Relaxed structures: Al2O3

Hydrostatic pressure was applied to Al2O3. The atoms and the lattice relaxed at each pressure.

Al2O3 (Cmcm), unstable to distortion according to a learned potential, relaxed in HSE06 (VASP):
{"group": "Cmcm", "cell": {"a": 2.645, "b": 8.837, "c": 6.959}, "sites": [["Al", "4a", 0, 0, 0], ["Al", "4c", 0, 0.2457, 0.75], ["O", "4c", 0, 0.1068, 0.25], ["O", "8f", 0, 0.3654, 0.0781]]}

Al2O3 (Cmcm), at 1.5 GPa, relaxed in HSE06 (VASP):
{"group": "Cmcm", "cell": {"a": 2.642, "b": 8.82, "c": 6.932}, "sites": [["Al", "4a", 0, 0, 0], ["Al", "4c", 0, 0.2461, 0.75], ["O", "4c", 0, 0.1061, 0.25], ["O", "8f", 0, 0.365, 0.0778]]}

Al2O3 (Cmcm), at 1.5 GPa, relaxed in PBEsol (VASP):
{"group": "Cmcm", "cell": {"a": 2.661, "b": 8.858, "c": 6.896}, "sites": [["Al", "4a", 0, 0, 0], ["Al", "4c", 0, 0.2478, 0.75], ["O", "4c", 0, 0.1039, 0.25], ["O", "8f", 0, 0.3637, 0.0763]]}

Al2O3 (Cmcm), at 1.5 GPa, relaxed in r2SCAN (VASP):
{"group": "Cmcm", "cell": {"a": 2.644, "b": 8.825, "c": 6.934}, "sites": [["Al", "4a", 0, 0, 0], ["Al", "4c", 0, 0.2459, 0.75], ["O", "4c", 0, 0.1058, 0.25], ["O", "8f", 0, 0.365, 0.0778]]}

Al2O3 (Cmcm), at 3 GPa, relaxed in HSE06 (VASP):
{"group": "Cmcm", "cell": {"a": 2.639, "b": 8.803, "c": 6.906}, "sites": [["Al", "4a", 0, 0, 0], ["Al", "4c", 0, 0.2464, 0.75], ["O", "4c", 0, 0.1055, 0.25], ["O", "8f", 0, 0.3647, 0.0776]]}

Al2O3 (Cmcm), at 3 GPa, relaxed in PBEsol (VASP):
{"group": "Cmcm", "cell": {"a": 2.658, "b": 8.841, "c": 6.872}, "sites": [["Al", "4a", 0, 0, 0], ["Al", "4c", 0, 0.248, 0.75], ["O", "4c", 0, 0.1034, 0.25], ["O", "8f", 0, 0.3634, 0.076]]}

Al2O3 (Cmcm), at 3 GPa, relaxed in r2SCAN (VASP):
{"group": "Cmcm", "cell": {"a": 2.641, "b": 8.809, "c": 6.909}, "sites": [["Al", "4a", 0, 0, 0], ["Al", "4c", 0, 0.2462, 0.75], ["O", "4c", 0, 0.1053, 0.25], ["O", "8f", 0, 0.3647, 0.0775]]}

Al2O3 (Cmcm), at 4.5 GPa, relaxed in HSE06 (VASP):
{"group": "Cmcm", "cell": {"a": 2.636, "b": 8.787, "c": 6.881}, "sites": [["Al", "4a", 0, 0, 0], ["Al", "4c", 0, 0.2467, 0.75], ["O", "4c", 0, 0.1049, 0.25], ["O", "8f", 0, 0.3644, 0.0773]]}

Al2O3 (Cmcm), at 4.5 GPa, relaxed in PBEsol (VASP):
{"group": "Cmcm", "cell": {"a": 2.654, "b": 8.825, "c": 6.849}, "sites": [["Al", "4a", 0, 0, 0], ["Al", "4c", 0, 0.2483, 0.75], ["O", "4c", 0, 0.1029, 0.25], ["O", "8f", 0, 0.3631, 0.0758]]}

Al2O3 (Cmcm), at 4.5 GPa, relaxed in r2SCAN (VASP):
{"group": "Cmcm", "cell": {"a": 2.638, "b": 8.793, "c": 6.885}, "sites": [["Al", "4a", 0, 0, 0], ["Al", "4c", 0, 0.2465, 0.75], ["O", "4c", 0, 0.1047, 0.25], ["O", "8f", 0, 0.3644, 0.0773]]}

Al2O3 (Cmcm), at 6 GPa, relaxed in HSE06 (VASP):
{"group": "Cmcm", "cell": {"a": 2.633, "b": 8.771, "c": 6.859}, "sites": [["Al", "4a", 0, 0, 0], ["Al", "4c", 0, 0.2469, 0.75], ["O", "4c", 0, 0.1044, 0.25], ["O", "8f", 0, 0.364, 0.0771]]}

Al2O3 (Cmcm), at 6 GPa, relaxed in PBEsol (VASP):
{"group": "Cmcm", "cell": {"a": 2.651, "b": 8.809, "c": 6.829}, "sites": [["Al", "4a", 0, 0, 0], ["Al", "4c", 0, 0.2484, 0.75], ["O", "4c", 0, 0.1025, 0.25], ["O", "8f", 0, 0.3628, 0.0756]]}

Al2O3 (Cmcm), at 6 GPa, relaxed in r2SCAN (VASP):
{"group": "Cmcm", "cell": {"a": 2.635, "b": 8.778, "c": 6.863}, "sites": [["Al", "4a", 0, 0, 0], ["Al", "4c", 0, 0.2468, 0.75], ["O", "4c", 0, 0.1042, 0.25], ["O", "8f", 0, 0.3641, 0.0771]]}
